Relaxed structures: In3AlSb3As

A uniaxial stress strained In3AlSb3As along [010]. Positive strain is tensile. Indices refer to the conventional cell of the ordered crystal (Pm). The atoms and the rest of the lattice relaxed, so that the only stress is the imposed one.

In3AlSb3As (Pm), +1.2% uniaxial strain along [010], relaxed in PBE (ABINIT):
{"group": "Pm", "cell": {"a": 7.437, "b": 4.562, "c": 7.806, "beta": 90.31}, "sites": [["Al", "1a", 0.5084, 0, 0.1782], ["As", "1b", 0.6126, 0.5, 0.3145], ["In", "1a", 0.0062, 0, 0.8415], ["In", "1b", 0.5073, 0.5, 0.6502], ["In", "1b", 0.9765, 0.5, 0.3282], ["Sb", "1a", 0.1425, 0, 0.179], ["Sb", "1a", 0.6229, 0, 0.8462], ["Sb", "1b", 0.1236, 0.5, 0.6622]]}

In3AlSb3As (Pm), +2.4% uniaxial strain along [010], relaxed in PBE (ABINIT):
{"group": "Pm", "cell": {"a": 7.426, "b": 4.616, "c": 7.757, "beta": 90.16}, "sites": [["Al", "1a", 0.5087, 0, 0.1788], ["As", "1b", 0.6123, 0.5, 0.3132], ["In", "1a", 0.0064, 0, 0.84], ["In", "1b", 0.5079, 0.5, 0.6513], ["In", "1b", 0.977, 0.5, 0.3273], ["Sb", "1a", 0.1421, 0, 0.1806], ["Sb", "1a", 0.6223, 0, 0.8447], ["Sb", "1b", 0.1234, 0.5, 0.6641]]}

In3AlSb3As (Pm), +3.6% uniaxial strain along [010], relaxed in PBE (ABINIT):
{"group": "Pm", "cell": {"a": 7.411, "b": 4.67, "c": 7.724, "beta": 90.16}, "sites": [["Al", "1a", 0.5087, 0, 0.178], ["As", "1b", 0.6117, 0.5, 0.3109], ["In", "1a", 0.0073, 0, 0.8404], ["In", "1b", 0.5087, 0.5, 0.6506], ["In", "1b", 0.9771, 0.5, 0.3277], ["Sb", "1a", 0.1414, 0, 0.1833], ["Sb", "1a", 0.622, 0, 0.8425], ["Sb", "1b", 0.1231, 0.5, 0.6665]]}

In3AlSb3As (Pm), +3.6% uniaxial strain along [010], other dimensions held, relaxed in PBE (ABINIT):
{"group": "Pm", "cell": {"a": 7.452, "b": 4.67, "c": 7.84, "beta": 90.28}, "sites": [["Al", "1a", 0.5086, 0, 0.1779], ["As", "1b", 0.6124, 0.5, 0.3135], ["In", "1a", 0.0069, 0, 0.8401], ["In", "1b", 0.5082, 0.5, 0.6511], ["In", "1b", 0.9783, 0.5, 0.328], ["Sb", "1a", 0.141, 0, 0.1803], ["Sb", "1a", 0.6218, 0, 0.8442], ["Sb", "1b", 0.1227, 0.5, 0.665]]}
